Relaxed structures: Ti3WSi8

In Ti3WSi8, one Si atom in 32 (next to 4 Si and 4 Ti) was replaced by Al or Sn. All runs used one cell of 48 atoms, in which the atoms and the lattice relaxed.

Ti3WSi8 (Pm), relaxed in PBE:
{"group": "Pm", "cell": {"a": 3.525, "b": 7.158, "c": 7.027, "beta": 104.52}, "sites": [["Si", "1a", 0.4419, 0, 0.8835], ["Si", "1a", 0.7496, 0, 0.4988], ["Si", "1b", 0.4339, 0.5, 0.8681], ["Si", "1b", 0.7539, 0.5, 0.5082], ["Si", "2c", 0.2506, 0.2475, 0.5014], ["Si", "2c", 0.5575, 0.2528, 0.1151], ["Ti", "1a", 0.1028, 0, 0.2056], ["Ti", "2c", 0.8958, 0.251, 0.7912], ["W", "1b", 0.1099, 0.5, 0.2204]]}

Al substituting for Si (next to 4 Si and 4 Ti) in Ti3WSi8 (Pm), 1 in 32, relaxed in PBE:
48
Lattice="0 5.3262 -6.7622 -7.1594 -1.7777 -6.7639 -7.1594 1.7777 6.7639" pbc="T T T"
Ti -7.159 3.513 -12.159
Si -7.159 1.769 -10.157
Si -8.951 3.529 -10.141
Si -5.367 3.529 -10.141
Ti -8.953 1.767 -8.156
Ti -5.365 1.767 -8.156
Si -10.747 3.544 -7.633
Si -3.572 3.544 -7.633
Si -7.159 3.583 -7.631
Si -7.159 -0.007 -7.506
Si -12.54 3.545 -5.996
Si -1.778 3.545 -5.996
Si -8.928 3.557 -6.015
Si -5.391 3.557 -6.015
Si -8.986 -0.003 -5.904
Si -5.332 -0.003 -5.904
Ti -7.159 1.809 -5.412
Ti -7.159 5.334 -5.371
W -10.743 1.879 -5.29
W -3.576 1.879 -5.29
W -10.723 5.22 -5.297
W -3.596 5.22 -5.297
Si -10.748 -0.002 -3.4
Al -7.159 0.001 -3.385
Si -3.57 -0.002 -3.4
Si -12.548 1.783 -3.367
Si -8.947 1.795 -3.371
Si -5.372 1.795 -3.371
Si -1.77 1.783 -3.367
Si -7.159 3.549 -3.393
Si -8.934 5.32 -3.372
Si -5.385 5.32 -3.372
Si -10.738 3.551 -3.298
Si -3.581 3.551 -3.298
Ti -12.517 0.003 -1.424
Ti -9.011 0.008 -1.386
Ti -5.308 0.008 -1.386
Ti -1.801 0.003 -1.424
Ti -8.955 3.548 -1.392
Ti -5.364 3.548 -1.392
Si -10.757 1.781 -0.867
Si -3.561 1.781 -0.867
Si -7.159 1.746 -0.791
Si -7.159 5.334 -0.821
Si -8.994 1.775 0.808
Si -5.325 1.775 0.808
Ti -7.159 3.545 1.379
Si -7.159 1.782 3.371

Sn substituting for Si (next to 4 Si and 4 Ti) in Ti3WSi8 (Pm), 1 in 32, relaxed in PBE:
48
Lattice="0 5.3526 -6.8102 -7.1784 -1.7852 -6.811 -7.1784 1.7852 6.811" pbc="T T T"
Ti -7.178 3.514 -12.265
Si -7.178 1.776 -10.234
Si -9.031 3.485 -10.204
Si -5.326 3.485 -10.204
Ti -8.972 1.783 -8.22
Ti -5.384 1.783 -8.22
Si -10.779 3.561 -7.67
Si -3.578 3.561 -7.67
Si -7.178 -0.009 -7.572
Si -7.178 3.59 -7.619
Si -9.04 -0.002 -6.005
Si -5.317 -0.002 -6.005
Si -12.579 3.556 -6.049
Si -8.965 3.579 -6.044
Si -5.391 3.579 -6.044
Si -1.778 3.556 -6.049
Ti -7.178 1.835 -5.479
Ti -7.178 5.361 -5.398
W -10.771 1.905 -5.313
W -3.586 1.905 -5.313
W -10.764 5.225 -5.319
W -3.593 5.225 -5.319
Si -10.773 -0.004 -3.442
Sn -7.178 0.011 -3.409
Si -3.584 -0.004 -3.442
Si -12.582 1.788 -3.394
Si -1.774 1.788 -3.394
Si -9.031 1.87 -3.387
Si -5.325 1.87 -3.387
Si -7.178 3.566 -3.42
Si -8.958 5.349 -3.4
Si -5.399 5.349 -3.4
Si -10.768 3.572 -3.311
Si -3.589 3.572 -3.311
Ti -12.546 0.001 -1.447
Ti -9.057 0.007 -1.387
Ti -5.299 0.007 -1.387
Ti -1.811 0.001 -1.447
Ti -8.972 3.566 -1.41
Ti -5.385 3.566 -1.41
Si -10.779 1.795 -0.905
Si -3.578 1.795 -0.905
Si -7.178 5.357 -0.842
Si -7.178 1.773 -0.715
Si -9.053 1.781 0.835
Si -5.304 1.781 0.835
Ti -7.178 3.558 1.395
Si -7.178 1.789 3.395
